Computed properties of Si6CSn5 (Cm)

The starting structure is that of Si (Fd-3m), with 1/12 of the Si replaced by C and 5/12 of the Si replaced by Sn in one ordered arrangement.

Method
GPAW relaxed the cell in PBE, with GPAW's PBE PAW data sets, plane waves to 550 eV, Gaussian smearing of 0.1 eV. A copy was also relaxed with the machine-learned potential PET-OMat-S.

Computing times, on virtual CPUs of a shared server
Method | k-points | One run
PBE (GPAW) | 9×3×9 | 4.8 min on 8 CPUs
PET-OMat-S | n/a | under 1 s on 1 CPU
One run is the wall time to compute the 12-atom cell from scratch, at fixed geometry with those k-points, plus any analysis of its bands, orbitals and charges, which differs between methods.

A machine-learned potential finds that this structure, once disturbed, distorts and gains at least 11 meV per atom. The density of states is a broadened average over interpolated bands, and can be 20% or more from the value at the Fermi level itself. The formation energy's elemental references include diamond-cubic C. The k-mesh alone can make changes of about 3% in the density of states, so its trend here is hardly resolved.

Structure
Monoclinic, Cm (No. 8), with a = 17.012 Å, b = 3.190 Å, c = 9.868 Å, β = 92.7°
C 2a (0.4053, 0, 0.884)
Si 2a (0.7709, 0, 0.665), 2a (0.7871, 0, 0.097), 2a (0.8448, 0, 0.875), 2a (0.0870, 0, 0.831), 2a (0.1694, 0, 0.652), 2a (0.4881, 0, 0.766)
Sn 2a (0.7937, 0, 0.390), 2a (0.1099, 0, 0.397), 2a (0.1467, 0, 0.089), 2a (0.4556, 0, 0.489), 2a (0.4415, 0, 0.115)

Properties
Property | PBE | PET-OMat-S
Formation energy (eV/atom) | 0.284 | 0.272
Volume per atom (Å³) | 22.29 | 22.28
Bulk modulus (GPa) | n/a | 38
Density of states within 0.4 eV of E_F (states/eV per atom) | 0.39 | n/a

It has no band gap in PBE, and the states at the Fermi level are mainly Sn p and Si p. The tight-binding model GFN1-xTB has no result, as it relaxes the crystal to another structure.

Stability
At 0 K, PET-OMat-S finds it unstable, with imaginary vibration in a supercell of 48 atoms (down to 155i cm⁻¹). In PBE it is unstable against its elements.